Ti4Ta4Se3S (I4mm)

This crystal was built from TiTaSe (P4/nmm) by replacing 25% of the Se by S in an ordered pattern.

Our DFT code relaxed the cell in r2SCAN+D3(BJ), with our DFT code's soft PAW datasets, plane waves to 500 eV, Gaussian smearing of 0.1 eV. That geometry also served for LDA (VASP). A copy was also relaxed with rVV10 (our DFT code).

Computing times, on virtual CPUs of a shared AMD EPYC server
Method | k-points | One run
r2SCAN+D3(BJ) (our DFT code) | 7×7×7 | 2.1 min on 1 CPU
rVV10 (our DFT code) | 7×7×7 | 86 s on 1 CPU
LDA (VASP) | 7×7×7 | not given
r2SCAN+D3(BJ)-ATM (our DFT code) | 7×7×7 | 83 s on 2 CPUs
One run is the wall time to compute the 12-atom cell from scratch, at fixed geometry with those k-points, plus any analysis of its bands, orbitals and charges, which differs between methods.

The formation energy's elemental references include the S8 molecule. The density of states is a broadened average over interpolated bands, and can be 20% or more from the value at the Fermi level itself.

Property | r2SCAN+D3(BJ) | rVV10 | LDA
Formation energy (eV/atom) | −0.923 | −0.760 | n/a
Volume per atom (Å³) | 17.84 | 18.80 | n/a
Bulk modulus (GPa) | n/a | 68 | n/a
Density of states within 0.4 eV of E_F (states/eV per atom) | 0.53 | 0.63 | 0.61
Shear modulus (GPa) | n/a | 44 | n/a

It has no band gap in r2SCAN+D3(BJ), and the states at the Fermi level are mainly Ti d and Ta d.

At 0 K, r2SCAN+D3(BJ) finds no imaginary vibration at the zone centre. Its r2SCAN+D3(BJ) energy of mixing from TiTaSe and TiTaS in the P4/nmm structure is +3 meV/atom.

Tetragonal, I4mm (No. 107), with a = 4.706 Å, c = 19.328 Å
Ti 2a (0, 0, 0.8768), 2a (0, 0, 0.3765), 4b (0, 1/2, 0.1204)
S 2a (0, 0, 0.0781)
Se 2a (0, 0, 0.5671), 4b (0, 1/2, 0.4312)
Ta 2a (0, 0, 0.2107), 2a (0, 0, 0.7097), 4b (0, 1/2, 0.2890)